Relaxed structures: W4Se5Te3

A uniaxial stress strained W4Se5Te3 along [001]. Positive strain is tensile. Indices refer to the conventional cell of the ordered crystal (Cm). On the hexagonal axes of the simpler crystal in which Se and Te aren't told apart, [001] is of the type <10-10>. The atoms and the rest of the lattice relaxed, so that the only stress is the imposed one.

W4Se5Te3 (Cm), -0.75% uniaxial strain along [001], relaxed in PBE+D3(BJ):
{"group": "Cm", "cell": {"a": 27.135, "b": 3.365, "c": 5.757, "beta": 101.18}, "sites": [["Se", "2a", 0.0645, 0.5, 0.2451], ["Se", "2a", 0.1879, 0, 0.8585], ["Se", "2a", 0.3097, 0, 0.6383], ["Se", "2a", 0.3108, 0.5, 0.1393], ["Se", "2a", 0.4348, 0, 0.753], ["Te", "2a", 0.0542, 0, 0.7394], ["Te", "2a", 0.1974, 0.5, 0.3689], ["Te", "2a", 0.4438, 0.5, 0.2603], ["W", "2a", 0.1257, 0, 0.4696], ["W", "2a", 0.1263, 0.5, 0.968], ["W", "2a", 0.3724, 0, 0.0268], ["W", "2a", 0.3724, 0.5, 0.5328]]}

W4Se5Te3 (Cm), +0.75% uniaxial strain along [001], relaxed in PBE+D3(BJ):
{"group": "Cm", "cell": {"a": 27.083, "b": 3.357, "c": 5.844, "beta": 101.4}, "sites": [["Se", "2a", 0.0647, 0.5, 0.2431], ["Se", "2a", 0.1878, 0, 0.8565], ["Se", "2a", 0.3098, 0, 0.64], ["Se", "2a", 0.311, 0.5, 0.1413], ["Se", "2a", 0.4347, 0, 0.755], ["Te", "2a", 0.0544, 0, 0.7376], ["Te", "2a", 0.1973, 0.5, 0.3671], ["Te", "2a", 0.4436, 0.5, 0.2621], ["W", "2a", 0.1257, 0, 0.469], ["W", "2a", 0.1263, 0.5, 0.9675], ["W", "2a", 0.3723, 0, 0.0267], ["W", "2a", 0.3724, 0.5, 0.5341]]}

W4Se5Te3 (Cm), +1.5% uniaxial strain along [001], relaxed in PBE+D3(BJ):
{"group": "Cm", "cell": {"a": 27.057, "b": 3.353, "c": 5.887, "beta": 101.51}, "sites": [["Se", "2a", 0.0653, 0.5, 0.244], ["Se", "2a", 0.1889, 0, 0.8576], ["Se", "2a", 0.1902, 0.5, 0.3591], ["Se", "2a", 0.3122, 0.5, 0.1445], ["Se", "2a", 0.4353, 0, 0.7579], ["Te", "2a", 0.0565, 0, 0.737], ["Te", "2a", 0.3028, 0, 0.6338], ["Te", "2a", 0.4455, 0.5, 0.2634], ["W", "2a", 0.1276, 0, 0.4652], ["W", "2a", 0.1277, 0.5, 0.9732], ["W", "2a", 0.3737, 0, 0.0328], ["W", "2a", 0.3743, 0.5, 0.5314]]}

W4Se5Te3 (Cm), +1.5% uniaxial strain along [001], other dimensions held, relaxed in PBE+D3(BJ):
{"group": "Cm", "cell": {"a": 27.125, "b": 3.361, "c": 5.887, "beta": 101.45}, "sites": [["Se", "2a", 0.0649, 0.5, 0.2428], ["Se", "2a", 0.1875, 0, 0.8555], ["Se", "2a", 0.31, 0, 0.6409], ["Se", "2a", 0.3113, 0.5, 0.1425], ["Se", "2a", 0.4345, 0, 0.7554], ["Te", "2a", 0.0547, 0, 0.7371], ["Te", "2a", 0.197, 0.5, 0.3661], ["Te", "2a", 0.4433, 0.5, 0.2625], ["W", "2a", 0.1257, 0, 0.4687], ["W", "2a", 0.1263, 0.5, 0.9673], ["W", "2a", 0.3723, 0, 0.0266], ["W", "2a", 0.3725, 0.5, 0.5347]]}
